Relaxed structures: SnSi3

Films of SnSi3 with (100) faces were cut to different thicknesses. Hydrogen caps every broken bond. Indices refer to the conventional cell of the ordered crystal (C2/m). On the cubic axes of the simpler crystal in which Si and Sn aren't told apart, (100) is of the type {111}. The in-plane lattice was held at the bulk's, and all atoms relaxed.

The (100) surface of SnSi3 (C2/m), 6.6 Å film, hydrogen-capped, relaxed in r2SCAN:
24
Lattice="6.955 0 0 0 8.1027 0 0 0 20.7591" pbc="T T F"
H 6.145 0 6.47
H 2.129 2.281 6.895
H 2.129 5.822 6.895
H 5.896 4.051 6.979
Sn 6 0 8.183
Si 2.233 2.222 8.385
Si 2.233 5.881 8.385
Si 5.781 4.051 8.471
Sn 3.36 0 9.045
Si 3.507 4.051 9.129
Si 0.035 2.158 9.211
Si 0.035 5.945 9.211
Si 6.928 1.893 11.549
Si 6.928 6.209 11.549
Si 3.455 0 11.63
Sn 3.602 4.051 11.714
Si 1.181 0 12.289
Si 4.729 1.83 12.374
Si 4.729 6.273 12.374
Sn 0.962 4.051 12.576
H 1.067 0 13.78
H 4.834 1.771 13.864
H 4.834 6.332 13.864
H 0.817 4.051 14.29

The (100) surface of SnSi3 (C2/m), 6.6 Å film, hydrogen-capped, relaxed in PBEsol:
24
Lattice="6.9321 0 0 0 8.082 0 0 0 20.7591" pbc="T T F"
H 6.113 0 6.472
H 2.12 2.265 6.884
H 2.12 5.817 6.884
H 5.888 4.041 6.967
Sn 5.983 0 8.194
Si 2.227 2.214 8.388
Si 2.227 5.868 8.388
Si 5.763 4.041 8.471
Sn 3.349 0 9.056
Si 3.497 4.041 9.128
Si 0.034 2.153 9.214
Si 0.034 5.929 9.214
Si 6.905 1.888 11.545
Si 6.905 6.194 11.545
Si 3.442 0 11.631
Sn 3.59 4.041 11.703
Si 1.176 0 12.288
Si 4.713 1.827 12.371
Si 4.713 6.255 12.371
Sn 0.957 4.041 12.565
H 1.051 0 13.792
H 4.819 1.776 13.875
H 4.819 6.306 13.875
H 0.826 4.041 14.287

The (100) surface of SnSi3 (C2/m), 9.9 Å film, hydrogen-capped, relaxed in r2SCAN:
32
Lattice="6.955 0 0 0 8.1027 0 0 0 24.0533" pbc="T T F"
H 6.134 0 6.484
H 2.05 2.141 6.9
H 2.05 5.962 6.9
H 6.052 4.051 6.962
Sn 5.998 0 8.198
Si 2.212 2.184 8.386
Si 5.818 4.051 8.44
Si 2.212 5.918 8.386
Si 3.514 4.051 8.971
Sn 3.378 0 9.112
Si 0.02 2.149 9.251
Si 0.02 5.954 9.251
Sn 3.62 4.051 11.535
Si 6.906 1.887 11.603
Si 6.906 6.216 11.603
Si 3.465 0 11.705
Si 1.181 0 12.348
Si 4.695 1.887 12.45
Sn 1.027 4.051 12.519
Si 4.695 6.216 12.45
Si 4.627 2.149 14.802
Si 4.627 5.954 14.802
Sn 1.268 0 14.941
Si 1.133 4.051 15.082
Si 5.783 4.051 15.614
Si 2.435 2.184 15.667
Si 2.435 5.918 15.667
Sn 5.604 0 15.855
H 5.55 4.051 17.092
H 2.597 2.141 17.153
H 2.597 5.962 17.153
H 5.468 0 17.57

The (100) surface of SnSi3 (C2/m), 9.9 Å film, hydrogen-capped, relaxed in PBEsol:
32
Lattice="6.9321 0 0 0 8.082 0 0 0 24.0533" pbc="T T F"
H 6.114 0 6.491
H 2.035 2.124 6.897
H 2.035 5.958 6.897
H 6.048 4.041 6.957
Sn 5.985 0 8.213
Si 2.203 2.176 8.395
Si 5.801 4.041 8.446
Si 2.203 5.906 8.395
Si 3.503 4.041 8.972
Sn 3.37 0 9.123
Si 0.019 2.145 9.263
Si 0.019 5.937 9.263
Sn 3.609 4.041 11.53
Si 6.884 1.881 11.607
Si 6.884 6.201 11.607
Si 3.453 0 11.706
Si 1.178 0 12.347
Si 4.679 1.881 12.447
Si 4.679 6.201 12.447
Sn 1.022 4.041 12.523
Si 4.612 2.145 14.79
Si 4.612 5.937 14.79
Sn 1.261 0 14.93
Si 1.129 4.041 15.082
Si 5.762 4.041 15.607
Si 2.428 2.176 15.658
Si 2.428 5.906 15.658
Sn 5.578 0 15.84
H 5.515 4.041 17.096
H 2.596 2.124 17.157
H 2.596 5.958 17.157
H 5.449 0 17.562

The (100) surface of SnSi3 (C2/m), 13.2 Å film, hydrogen-capped, relaxed in r2SCAN:
40
Lattice="6.955 0 0 0 8.1027 0 0 0 27.3475" pbc="T T F"
H 6.168 0 6.477
H 2.034 2.138 6.911
H 6.051 4.051 6.944
H 2.034 5.964 6.911
Sn 6.006 0 8.19
Si 2.203 2.184 8.397
Si 5.813 4.051 8.421
Si 2.203 5.919 8.397
Si 3.513 4.051 8.964
Sn 3.389 0 9.102
Si 0.006 2.155 9.254
Si 0.006 5.948 9.254
Sn 3.632 4.051 11.526
Si 6.889 1.897 11.608
Si 6.889 6.206 11.608
Si 3.481 0 11.696
Si 1.186 0 12.272
Si 4.68 1.894 12.486
Sn 1.047 4.051 12.512
Si 4.68 6.209 12.486
Sn 1.284 0 14.836
Si 4.606 2.157 14.862
Si 4.606 5.945 14.862
Si 1.144 4.051 15.076
Si 2.396 2.154 15.739
Si 5.804 4.051 15.652
Si 2.396 5.948 15.739
Sn 5.654 0 15.821
Si 2.325 1.896 18.094
Si 2.325 6.206 18.094
Sn 5.897 4.051 18.246
Si 5.773 0 18.384
Si 3.473 0 18.927
Si 0.127 1.868 18.951
Si 0.127 6.235 18.951
Sn 3.28 4.051 19.158
H 3.235 0 20.404
H 0.297 1.913 20.436
H 0.297 6.19 20.436
H 3.118 4.051 20.87

The (100) surface of SnSi3 (C2/m), 13.2 Å film, hydrogen-capped, relaxed in PBEsol:
40
Lattice="6.9321 0 0 0 8.082 0 0 0 27.3475" pbc="T T F"
H 6.15 0 6.489
H 2.016 2.12 6.916
H 6.051 4.041 6.942
H 2.016 5.962 6.916
Sn 5.995 0 8.209
Si 2.195 2.175 8.414
Si 5.797 4.041 8.43
Si 2.195 5.907 8.414
Si 3.503 4.041 8.967
Sn 3.382 0 9.119
Si 0.004 2.151 9.272
Si 0.004 5.931 9.272
Sn 3.627 4.041 11.525
Si 6.865 1.892 11.618
Si 6.865 6.19 11.618
Si 3.47 0 11.703
Si 1.183 0 12.273
Si 4.663 1.888 12.491
Sn 1.045 4.041 12.516
Si 4.663 6.194 12.491
Sn 1.278 0 14.832
Si 4.592 2.153 14.856
Si 4.592 5.929 14.856
Si 1.14 4.041 15.074
Si 5.785 4.041 15.644
Si 2.39 2.149 15.729
Si 2.39 5.933 15.729
Sn 5.628 0 15.823
Si 2.319 1.89 18.075
Si 2.319 6.192 18.075
Sn 5.873 4.041 18.228
Si 5.752 0 18.38
Si 3.458 0 18.917
Si 0.128 1.866 18.934
Si 0.128 6.216 18.934
Sn 3.26 4.041 19.138
H 3.204 0 20.405
H 0.306 1.921 20.432
H 0.306 6.161 20.432
H 3.105 4.041 20.858
